Relaxed structures: CdZn2In2O6

The amount of Ga in CdZn2In2O6 was varied, by putting it in place of one Zn atom (site 1 of 2) in cells of 33 and 22 atoms. In each cell the atoms and the lattice relaxed.

CdZn2In2O6 (R3m), relaxed in PBEsol (VASP):
{"group": "R3m", "cell": {"a": 3.46, "c": 42.952}, "sites": [["Cd", "3a", 0, 0, 0.2633], ["In", "3a", 0, 0, 0.0046], ["In", "3a", 0, 0, 0.1357], ["O", "3a", 0, 0, 0.0849], ["O", "3a", 0, 0, 0.1862], ["O", "3a", 0, 0, 0.3141], ["O", "3a", 0, 0, 0.6944], ["O", "3a", 0, 0, 0.8015], ["O", "3a", 0, 0, 0.9103], ["Zn", "3a", 0, 0, 0.74], ["Zn", "3a", 0, 0, 0.8652]]}

CdZn2In2O6 (R3m), relaxed in SCAN (VASP):
{"group": "R3m", "cell": {"a": 3.452, "c": 42.989}, "sites": [["Cd", "3a", 0, 0, 0.2634], ["In", "3a", 0, 0, 0.0048], ["In", "3a", 0, 0, 0.1357], ["O", "3a", 0, 0, 0.0849], ["O", "3a", 0, 0, 0.1859], ["O", "3a", 0, 0, 0.3142], ["O", "3a", 0, 0, 0.6945], ["O", "3a", 0, 0, 0.8013], ["O", "3a", 0, 0, 0.9101], ["Zn", "3a", 0, 0, 0.7401], ["Zn", "3a", 0, 0, 0.8652]]}

CdZn2In2O6 (R3m), relaxed in PBE+D3(BJ) (CP2K):
{"group": "R3m", "cell": {"a": 3.501, "c": 43.345}, "sites": [["Cd", "3a", 0, 0, 0.7369], ["In", "3a", 0, 0, 0.8643], ["In", "3a", 0, 0, 0.9955], ["O", "3a", 0, 0, 0.0896], ["O", "3a", 0, 0, 0.1984], ["O", "3a", 0, 0, 0.3057], ["O", "3a", 0, 0, 0.6861], ["O", "3a", 0, 0, 0.8137], ["O", "3a", 0, 0, 0.9151], ["Zn", "3a", 0, 0, 0.1347], ["Zn", "3a", 0, 0, 0.2601]]}

Ga substituting for Zn (site 1 of 2) in CdZn2In2O6 (R3m), 16.7% Ga, relaxed in PBEsol (VASP):
33
Lattice="-0.0002 -5.9857 -0.0008 -5.1835 2.9927 0.0016 1.7311 -0.9995 -14.3564" pbc="T T T"
O -1.733 -3.013 -13.563
O -3.441 0.015 -13.562
O -0.002 0.001 -13.563
Cd -1.764 -3.02 -11.362
Cd -3.45 0.044 -11.361
Cd 0.041 -0.024 -11.362
O 0.005 -3.992 -10.573
O -1.724 -1.002 -10.572
O -3.454 1.994 -10.383
Zn 0.002 -3.992 -8.646
Zn -1.726 -0.999 -8.645
Zn -3.455 1.995 -8.448
O -1.62 -2.933 -8.012
O -3.454 -0.123 -8.011
O -0.106 0.061 -8.01
O -3.454 1.994 -6.208
In -1.71 -2.985 -5.879
In -3.454 -0.02 -5.878
In -0.014 0.008 -5.877
O 0.002 -3.991 -5.372
O -1.726 -0.999 -5.371
O -1.895 -3.091 -3.621
O 0.169 -0.097 -3.616
O -3.454 0.193 -3.62
Zn 0.001 -3.989 -3.208
Zn -1.729 -1 -3.207
Ga -3.453 1.994 -3.069
O -0.001 -3.985 -1.253
O -1.733 -1 -1.253
O -3.452 1.993 -1.215
In -1.706 -2.979 -0.194
In -3.457 -0.026 -0.193
In -0.023 0.013 -0.216

Ga substituting for Zn (site 1 of 2) in CdZn2In2O6 (R3m), 16.7% Ga, relaxed in PBE+D3(BJ) (CP2K):
33
Lattice="0.0001 -6.0549 -0.001 -5.2439 3.0276 0.002 1.7521 -1.0116 -14.4938" pbc="T T T"
O -1.752 -3.048 -13.684
O -3.481 0.014 -13.683
O 0 0 -13.684
Cd -1.784 -3.055 -11.462
Cd -3.49 0.045 -11.462
Cd 0.042 -0.024 -11.463
O 0.006 -4.038 -10.68
O -1.744 -1.013 -10.679
O -3.494 2.017 -10.483
Zn 0.001 -4.037 -8.735
Zn -1.748 -1.009 -8.734
Zn -3.496 2.018 -8.533
O -1.636 -2.964 -8.094
O -3.495 -0.128 -8.093
O -0.111 0.064 -8.093
O -3.495 2.018 -6.277
In -1.729 -3.019 -5.939
In -3.494 -0.021 -5.938
In -0.015 0.009 -5.937
O 0.002 -4.038 -5.424
O -1.746 -1.011 -5.423
O -1.916 -3.127 -3.656
O 0.173 -0.1 -3.651
O -3.494 0.196 -3.655
Zn 0.003 -4.035 -3.231
Zn -1.748 -1.013 -3.23
Ga -3.492 2.016 -3.105
O 0 -4.031 -1.263
O -1.753 -1.012 -1.262
O -3.491 2.015 -1.227
In -1.727 -3.015 -0.192
In -3.496 -0.025 -0.191
In -0.022 0.013 -0.216

Ga substituting for Zn (site 1 of 2) in CdZn2In2O6 (R3m), 25% Ga, relaxed in PBEsol (VASP):
22
Lattice="-1.7142 2.9691 0 1.7142 2.9691 0 1.7142 0.9897 -29.0832" pbc="T T T"
O 1.714 4.949 -28.329
Cd 1.714 4.949 -26.165
O 0 3.959 -25.252
Zn 0 3.959 -23.339
O 1.714 4.949 -22.725
In 1.714 4.949 -20.577
O 0 3.959 -19.715
O 1.714 4.949 -17.818
Ga 0 3.959 -17.678
O 0 3.959 -15.778
In 1.714 4.949 -14.709
O 1.714 2.969 -13.725
Cd 1.714 2.969 -11.498
O 0 1.979 -10.649
Zn 0 1.979 -8.695
O 1.714 2.969 -8.162
In 1.714 2.969 -5.974
O 0 1.979 -5.949
O 1.714 2.969 -3.778
Zn 0 1.979 -3.263
O 0 1.979 -1.296
In 1.714 2.969 -0.295

Ga substituting for Zn (site 1 of 2) in CdZn2In2O6 (R3m), 25% Ga, relaxed in SCAN (VASP):
22
Lattice="-1.7086 2.9594 0 1.7086 2.9594 0 1.7086 0.9865 -29.1332" pbc="T T T"
O 1.709 4.932 -28.389
Cd 1.709 4.932 -26.218
O 0 3.946 -25.299
Zn 0 3.946 -23.386
O 1.709 4.932 -22.779
In 1.709 4.932 -20.617
O 0 3.946 -19.713
O 1.709 4.932 -17.796
Ga 0 3.946 -17.707
O 0 3.946 -15.795
In 1.709 4.932 -14.744
O 1.709 2.959 -13.745
Cd 1.709 2.959 -11.521
O 0 1.973 -10.658
Zn 0 1.973 -8.706
O 1.709 2.959 -8.175
O 0 1.973 -5.981
In 1.709 2.959 -5.987
O 1.709 2.959 -3.797
Zn 0 1.973 -3.271
O 0 1.973 -1.31
In 1.709 2.959 -0.301

Ga substituting for Zn (site 1 of 2) in CdZn2In2O6 (R3m), 25% Ga, relaxed in PBE+D3(BJ) (CP2K):
22
Lattice="-1.7344 3.0041 0 1.7344 3.0041 0 1.7344 1.0014 -29.342" pbc="T T T"
O 1.734 5.007 -28.577
Cd 1.734 5.007 -26.389
O 0 4.005 -25.478
Zn 0 4.005 -23.544
O 1.734 5.007 -22.927
In 1.734 5.007 -20.753
O 0 4.005 -19.886
O 1.734 5.007 -17.965
Ga 0 4.005 -17.825
O 0 4.005 -15.906
In 1.734 5.007 -14.833
O 1.734 3.004 -13.835
Cd 1.734 3.004 -11.589
O 0 2.003 -10.752
Zn 0 2.003 -8.779
O 1.734 3.004 -8.25
O 0 2.003 -6.026
In 1.734 3.004 -6.038
O 1.734 3.004 -3.821
Zn 0 2.003 -3.301
O 0 2.003 -1.315
In 1.734 3.004 -0.299
